Crystal record: V3Mo2Ru (P4/mmm)

The starting structure is a calculated one from the Alexandria database (agm003416160).

How was it computed?
Structure relaxed by r2SCAN in our DFT code. Relaxed separately: PBEsol (our DFT code).

Computing times, on virtual CPUs of a shared Intel Xeon server
Method | k-points | One run
r2SCAN (our DFT code) | 12×12×4 | 70 s on 1 CPU
PBEsol (our DFT code) | 12×12×4 | 46 s on 1 CPU
OFR2 (VASP) | 12×12×4 | not given
r2SCAN+SOC (our DFT code) | 12×12×4 | 2.4 min on 1 CPU
HSE06 (our DFT code) | 10×10×3 | 50 s on 4 CPUs
One run is the wall time to compute the 6-atom cell from scratch, at fixed geometry with those k-points, plus any analysis of its bands, orbitals and charges, which differs between methods.

The plasma energy is the unscreened one, from the bands' slopes on the Fermi surface, which was sampled on a fine grid of its own, and not on the k-mesh. It is not the plasmon's energy, which is shifted by transitions between bands. Among metals that have been measured, Drude fits to optical data mostly come within 10% of such values for simple and noble metals. They are up to about 40% lower for transition metals and their compounds, and lower still for strongly correlated ones. The mean over directions is a root mean square. The resistivity is only the part that phonons cause in a perfect, ordered crystal, by the Boltzmann equation with harmonic phonons and no thermal expansion. In tests, half of 74 compounds measured 1.1 to 2 times r2SCAN's value, or 1.2 to 2.1 times PBEsol's, in part from their defects. A quarter measured more, carbides often several times as much, and a few about a third less than was computed. The mean over directions is the inverse of the mean conductivity, and is near a polycrystal's value.

Where are the atoms?
The crystal is tetragonal, P4/mmm (No. 123), with a = 3.031 Å, c = 9.138 Å. Its sites are V 1a (0, 0, 0), 2g (0, 0, 0.334); Mo 2h (1/2, 1/2, 0.169); Ru 1d (1/2, 1/2, 1/2).

What does the calculation predict?
Method | Formation energy (eV/atom) | Volume per atom (Å³) | Resistivity from phonons at 300 K (mean over directions), in μΩ cm | Drude plasma energy (mean over directions), in eV
r2SCAN | −0.239 | 13.99 | 10.6 | 6.16
PBEsol | −0.204 | 13.72 | 10.3 | 6.29

It has no band gap in r2SCAN, and the states at the Fermi level are mainly V d and Mo d. It has none in HSE06 either.

What is known of its stability?
At 0 K, r2SCAN finds no imaginary vibration in a supercell of 192 atoms.